Relaxed structures: NaLaHf2O6

In NaLaHf2O6, every Hf atom was replaced by Ti or Zr. Each began in the structure of NaLaHf2O6, and the atoms and the lattice relaxed within its symmetry.

NaLaHf2O6 (Amm2), unstable to distortion according to a learned potential, relaxed in r2SCAN (VASP):
{"group": "Amm2", "cell": {"a": 8.223, "b": 5.727, "c": 5.765}, "sites": [["Hf", "4c", 0.255, 0, 0.4975], ["La", "2a", 0, 0, 0.0221], ["Na", "2b", 0.5, 0, 0.0418], ["O", "2a", 0, 0, 0.477], ["O", "2b", 0.5, 0, 0.4782], ["O", "8f", 0.2221, 0.2449, 0.2364]]}

NaLaHf2O6 (Amm2), unstable to distortion according to a learned potential, relaxed in PBEsol (GPAW):
{"group": "Amm2", "cell": {"a": 8.244, "b": 5.734, "c": 5.796}, "sites": [["Hf", "4c", 0.254, 0, 0.4981], ["La", "2a", 0, 0, 0.0315], ["Na", "2b", 0.5, 0, 0.0495], ["O", "2a", 0, 0, 0.4718], ["O", "2b", 0.5, 0, 0.476], ["O", "8f", 0.2199, 0.2427, 0.2337]]}

NaLaZr2O6 (Amm2), unstable to distortion according to a learned potential, relaxed in PBEsol (GPAW):
{"group": "Amm2", "cell": {"a": 8.265, "b": 5.74, "c": 5.815}, "sites": [["La", "2a", 0, 0, 0.0367], ["Na", "2b", 0.5, 0, 0.0551], ["O", "2a", 0, 0, 0.4698], ["O", "2b", 0.5, 0, 0.4736], ["O", "8f", 0.2194, 0.2411, 0.231], ["Zr", "4c", 0.2542, 0, 0.5004]]}

NaLaTi2O6 (Amm2), held on the lattice of NaLaHf2O6, relaxed in r2SCAN (VASP):
{"group": "Amm2", "cell": {"a": 8.223, "b": 5.727, "c": 5.766}, "sites": [["La", "2a", 0, 0, 0.0372], ["Na", "2b", 0.5, 0, 0.065], ["O", "2a", 0, 0, 0.4591], ["O", "2b", 0.5, 0, 0.4871], ["O", "8f", 0.232, 0.2485, 0.7188], ["Ti", "4c", 0.2606, 0, 0.5182]]}

NaLaTi2O6 (Amm2), held on the lattice of NaLaHf2O6, relaxed in PBEsol (GPAW):
{"group": "Amm2", "cell": {"a": 8.244, "b": 5.734, "c": 5.796}, "sites": [["La", "2a", 0, 0, 0.0446], ["Na", "2b", 0.5, 0, 0.0673], ["O", "2a", 0, 0, 0.4568], ["O", "2b", 0.5, 0, 0.4883], ["O", "8f", 0.2306, 0.2488, 0.716], ["Ti", "4c", 0.2597, 0, 0.5195]]}
